Crystal record: AuCdSi8 (Cmmm)

This crystal was derived from AuCdSn8 (C2; itself made from AuSn4 by substitution) by replacing Sn by Si.

PBEsol: plane-wave DFT (VASP), gave the structure
PET-OMat-S: machine-learned potential, relaxed for itself

Computing times, on virtual CPUs of a shared server
Method | k-points | One run
PBEsol (VASP) | 5×5×5 | 2.3 min on 1 CPU
PET-OMat-S | n/a | under 1 s on 1 CPU
One run is the wall time to compute the 10-atom cell from scratch, at fixed geometry with those k-points, plus any analysis of its bands, orbitals and charges, which differs between methods.

An atom moved by 1.2 Å as the cell relaxed, so its bonds may not be those that it was built with. The cell's proportions changed by 61% as it relaxed.

{"space_group": "Cmmm (No. 65)", "abc_angstrom": [4.767, 13.73, 5.489], "angles": [90, 90, 90], "sites": [["Cd", "2c", 0, 0.5, 0.5], ["Si", "8n", 0, 0.3076, 0.2206], ["Si", "8n", 0, 0.1342, 0.2876], ["Au", "2a", 0, 0, 0]]}

Method | Formation energy (eV/atom) | Volume per atom (Å³) | Bulk modulus (GPa)
PBEsol | 0.205 | 17.97 | n/a
PET-OMat-S | 0.230 | 18.40 | 83

It has no band gap in PBEsol.

At 0 K, PET-OMat-S finds no imaginary vibration in a supercell of 80 atoms. In PBEsol it is unstable against its elements.